Computed properties of Ni12MgSi3 (P4/mmm)

Ni12MgSi3 was built from Ni12AlSi3 (P4/mmm) by replacing Al by Mg.

r2SCAN: meta-GGA DFT (our DFT code), gave the structure
HSE06: hybrid DFT (our DFT code), relaxed for itself
PBEsol: plane-wave DFT (our DFT code), relaxed for itself
PBEsol+SOC: plane-wave DFT (VASP), at the r2SCAN geometry

Computing times, on virtual CPUs of a shared AMD EPYC server
Method | k-points | One run
r2SCAN (our DFT code) | 9×9×2 | 2.6 min on 1 CPU
r2SCAN (VASP) | 9×9×2 | not given
PBEsol (our DFT code) | 9×9×2 | 92 s on 1 CPU
PBEsol+SOC (VASP) | 9×9×2 | not given
r2SCAN (our DFT code, second run) | 9×9×2 | 86 s on 1 CPU
HSE06 (our DFT code) | 9×9×2 | 2.8 min on 16 CPUs
One run is the wall time to compute the 16-atom cell from scratch, at fixed geometry with those k-points, plus any analysis of its bands, orbitals and charges, which differs between methods.

r2SCAN tends to overstate a metal's moments. HSE06 tends to make a metal's bands too wide and its moments too large, so a GGA is often nearer to measurement. The density of states is a broadened average over interpolated bands, and can be 20% or more from the value at the Fermi level itself. The spins were started parallel, and another order may lie lower.

The crystal is tetragonal, P4/mmm (No. 123), with a = 3.500 Å, c = 13.991 Å. Its sites are Mg 1c (1/2, 1/2, 0); Si 1d (1/2, 1/2, 1/2), 2h (1/2, 1/2, 0.2525); Ni 1a (0, 0, 0), 1b (0, 0, 1/2), 2g (0, 0, 0.2564), 4i (0, 1/2, 0.1347), 4i (0, 1/2, 0.3773).

Property | r2SCAN | HSE06 | PBEsol | PBEsol+SOC
Formation energy (eV/atom) | −0.332 | n/a | −0.404 | n/a
Spin moment per atom (μB) | 0.15 | 0.39 | 0.07 | 0.07
Volume per atom (Å³) | 10.71 | n/a | 10.66 | n/a
Bulk modulus (GPa) | n/a | n/a | 212 | n/a
Density of states within 0.4 eV of E_F (states/eV per atom) | 0.60 | 0.22 | 0.86 | 0.87
Shear modulus (GPa) | n/a | n/a | 97 | n/a

It has no band gap in r2SCAN, and the states at the Fermi level are mainly Ni d. It has none in HSE06 either. The machine-learned potential SevenNet-0 disagrees on the shear modulus, giving 60 GPa.

At 0 K, PBEsol finds no imaginary vibration at the zone centre, though the machine-learned potential SevenNet-0 finds it unstable, with imaginary vibration in a supercell of 64 atoms (down to 74i cm⁻¹).